Relaxed structures: LaYAgZn

In LaYAgZn, every Ag atom was replaced by Cu, In, Au or Hg. Each began in the structure of LaYAgZn, and the atoms and the lattice relaxed within its symmetry.

LaYAgZn (F-43m), relaxed in PBEsol+SOC (our DFT code):
{"group": "F-43m", "cell": {"a": 7.303}, "sites": [["Ag", "4c", 0.25, 0.25, 0.25], ["La", "4a", 0, 0, 0], ["Y", "4b", 0, 0, 0.5], ["Zn", "4d", 0.25, 0.25, 0.75]]}

LaYAgZn (F-43m), relaxed in mBEEF (VASP):
{"group": "F-43m", "cell": {"a": 7.409}, "sites": [["Ag", "4c", 0.25, 0.25, 0.25], ["La", "4a", 0, 0, 0], ["Y", "4b", 0, 0, 0.5], ["Zn", "4d", 0.25, 0.25, 0.75]]}

LaYAgZn (F-43m), relaxed in MS2 (GPAW):
{"group": "F-43m", "cell": {"a": 7.356}, "sites": [["Ag", "4c", 0.25, 0.25, 0.25], ["La", "4a", 0, 0, 0], ["Y", "4b", 0, 0, 0.5], ["Zn", "4d", 0.25, 0.25, 0.75]]}

LaYAgZn (F-43m), relaxed in AM05 (SIESTA):
{"group": "F-43m", "cell": {"a": 7.275}, "sites": [["Ag", "4c", 0.25, 0.25, 0.25], ["La", "4a", 0, 0, 0], ["Y", "4b", 0, 0, 0.5], ["Zn", "4d", 0.25, 0.25, 0.75]]}

LaYCuZn (F-43m), relaxed in r2SCAN (our DFT code):
{"group": "F-43m", "cell": {"a": 7.238}, "sites": [["Cu", "4c", 0.25, 0.25, 0.25], ["La", "4a", 0, 0, 0], ["Y", "4b", 0, 0, 0.5], ["Zn", "4d", 0.25, 0.25, 0.75]]}

LaYCuZn (F-43m), relaxed in PBEsol+SOC (our DFT code):
{"group": "F-43m", "cell": {"a": 7.136}, "sites": [["Cu", "4c", 0.25, 0.25, 0.25], ["La", "4a", 0, 0, 0], ["Y", "4b", 0, 0, 0.5], ["Zn", "4d", 0.25, 0.25, 0.75]]}

LaYCuZn (F-43m), relaxed in mBEEF (VASP):
{"group": "F-43m", "cell": {"a": 7.241}, "sites": [["Cu", "4c", 0.25, 0.25, 0.25], ["La", "4a", 0, 0, 0], ["Y", "4b", 0, 0, 0.5], ["Zn", "4d", 0.25, 0.25, 0.75]]}

LaYCuZn (F-43m), relaxed in MS2 (GPAW):
{"group": "F-43m", "cell": {"a": 7.186}, "sites": [["Cu", "4c", 0.25, 0.25, 0.25], ["La", "4a", 0, 0, 0], ["Y", "4b", 0, 0, 0.5], ["Zn", "4d", 0.25, 0.25, 0.75]]}

LaYInZn (F-43m), relaxed in PBEsol (VASP):
{"group": "F-43m", "cell": {"a": 7.454}, "sites": [["In", "4c", 0.25, 0.25, 0.25], ["La", "4a", 0, 0, 0], ["Y", "4b", 0, 0, 0.5], ["Zn", "4d", 0.25, 0.25, 0.75]]}

LaYInZn (F-43m), relaxed in PBEsol+SOC (our DFT code):
{"group": "F-43m", "cell": {"a": 7.452}, "sites": [["In", "4c", 0.25, 0.25, 0.25], ["La", "4a", 0, 0, 0], ["Y", "4b", 0, 0, 0.5], ["Zn", "4d", 0.25, 0.25, 0.75]]}

LaYInZn (F-43m), relaxed in mBEEF (VASP):
{"group": "F-43m", "cell": {"a": 7.563}, "sites": [["In", "4c", 0.25, 0.25, 0.25], ["La", "4a", 0, 0, 0], ["Y", "4b", 0, 0, 0.5], ["Zn", "4d", 0.25, 0.25, 0.75]]}

LaYInZn (F-43m), relaxed in MS2 (GPAW):
{"group": "F-43m", "cell": {"a": 7.496}, "sites": [["In", "4c", 0.25, 0.25, 0.25], ["La", "4a", 0, 0, 0], ["Y", "4b", 0, 0, 0.5], ["Zn", "4d", 0.25, 0.25, 0.75]]}

LaYInZn (F-43m), relaxed in HSE06 (our DFT code):
{"group": "F-43m", "cell": {"a": 7.578}, "sites": [["In", "4c", 0.25, 0.25, 0.25], ["La", "4a", 0, 0, 0], ["Y", "4b", 0, 0, 0.5], ["Zn", "4d", 0.25, 0.25, 0.75]]}

LaYInZn (F-43m), relaxed in AM05 (SIESTA):
{"group": "F-43m", "cell": {"a": 7.456}, "sites": [["In", "4c", 0.25, 0.25, 0.25], ["La", "4a", 0, 0, 0], ["Y", "4b", 0, 0, 0.5], ["Zn", "4d", 0.25, 0.25, 0.75]]}

LaYAuZn (F-43m), relaxed in PBEsol+SOC (our DFT code):
{"group": "F-43m", "cell": {"a": 7.259}, "sites": [["Au", "4c", 0.25, 0.25, 0.25], ["La", "4a", 0, 0, 0], ["Y", "4b", 0, 0, 0.5], ["Zn", "4d", 0.25, 0.25, 0.75]]}

LaYAuZn (F-43m), relaxed in mBEEF (VASP):
{"group": "F-43m", "cell": {"a": 7.342}, "sites": [["Au", "4c", 0.25, 0.25, 0.25], ["La", "4a", 0, 0, 0], ["Y", "4b", 0, 0, 0.5], ["Zn", "4d", 0.25, 0.25, 0.75]]}

LaYAuZn (F-43m), relaxed in MS2 (GPAW):
{"group": "F-43m", "cell": {"a": 7.311}, "sites": [["Au", "4c", 0.25, 0.25, 0.25], ["La", "4a", 0, 0, 0], ["Y", "4b", 0, 0, 0.5], ["Zn", "4d", 0.25, 0.25, 0.75]]}

LaYHgZn (F-43m), relaxed in PBEsol (VASP):
{"group": "F-43m", "cell": {"a": 7.396}, "sites": [["Hg", "4c", 0.25, 0.25, 0.25], ["La", "4a", 0, 0, 0], ["Y", "4b", 0, 0, 0.5], ["Zn", "4d", 0.25, 0.25, 0.75]]}

LaYHgZn (F-43m), relaxed in PBEsol+SOC (our DFT code):
{"group": "F-43m", "cell": {"a": 7.383}, "sites": [["Hg", "4c", 0.25, 0.25, 0.25], ["La", "4a", 0, 0, 0], ["Y", "4b", 0, 0, 0.5], ["Zn", "4d", 0.25, 0.25, 0.75]]}

LaYHgZn (F-43m), relaxed in mBEEF (VASP):
{"group": "F-43m", "cell": {"a": 7.503}, "sites": [["Hg", "4c", 0.25, 0.25, 0.25], ["La", "4a", 0, 0, 0], ["Y", "4b", 0, 0, 0.5], ["Zn", "4d", 0.25, 0.25, 0.75]]}

LaYHgZn (F-43m), relaxed in MS2 (GPAW):
{"group": "F-43m", "cell": {"a": 7.451}, "sites": [["Hg", "4c", 0.25, 0.25, 0.25], ["La", "4a", 0, 0, 0], ["Y", "4b", 0, 0, 0.5], ["Zn", "4d", 0.25, 0.25, 0.75]]}

LaYHgZn (F-43m), relaxed in HSE06 (our DFT code):
{"group": "F-43m", "cell": {"a": 7.541}, "sites": [["Hg", "4c", 0.25, 0.25, 0.25], ["La", "4a", 0, 0, 0], ["Y", "4b", 0, 0, 0.5], ["Zn", "4d", 0.25, 0.25, 0.75]]}

LaYHgZn (F-43m), relaxed in AM05 (SIESTA):
{"group": "F-43m", "cell": {"a": 7.331}, "sites": [["Hg", "4c", 0.25, 0.25, 0.25], ["La", "4a", 0, 0, 0], ["Y", "4b", 0, 0, 0.5], ["Zn", "4d", 0.25, 0.25, 0.75]]}

LaYCuZn (F-43m), held on the lattice of LaYAgZn, relaxed in r2SCAN (our DFT code):
{"group": "F-43m", "cell": {"a": 7.408}, "sites": [["Cu", "4c", 0.25, 0.25, 0.25], ["La", "4a", 0, 0, 0], ["Y", "4b", 0, 0, 0.5], ["Zn", "4d", 0.25, 0.25, 0.75]]}

LaYCuZn (F-43m), held on the lattice of LaYAgZn, relaxed in PBEsol+SOC (our DFT code):
{"group": "F-43m", "cell": {"a": 7.303}, "sites": [["Cu", "4c", 0.25, 0.25, 0.25], ["La", "4a", 0, 0, 0], ["Y", "4b", 0, 0, 0.5], ["Zn", "4d", 0.25, 0.25, 0.75]]}

LaYCuZn (F-43m), held on the lattice of LaYAgZn, relaxed in mBEEF (VASP):
{"group": "F-43m", "cell": {"a": 7.409}, "sites": [["Cu", "4c", 0.25, 0.25, 0.25], ["La", "4a", 0, 0, 0], ["Y", "4b", 0, 0, 0.5], ["Zn", "4d", 0.25, 0.25, 0.75]]}

LaYCuZn (F-43m), held on the lattice of LaYAgZn, relaxed in MS2 (GPAW):
{"group": "F-43m", "cell": {"a": 7.356}, "sites": [["Cu", "4c", 0.25, 0.25, 0.25], ["La", "4a", 0, 0, 0], ["Y", "4b", 0, 0, 0.5], ["Zn", "4d", 0.25, 0.25, 0.75]]}

LaYCuZn (F-43m), held on the lattice of LaYAgZn, relaxed in AM05 (SIESTA):
{"group": "F-43m", "cell": {"a": 7.275}, "sites": [["Cu", "4c", 0.25, 0.25, 0.25], ["La", "4a", 0, 0, 0], ["Y", "4b", 0, 0, 0.5], ["Zn", "4d", 0.25, 0.25, 0.75]]}
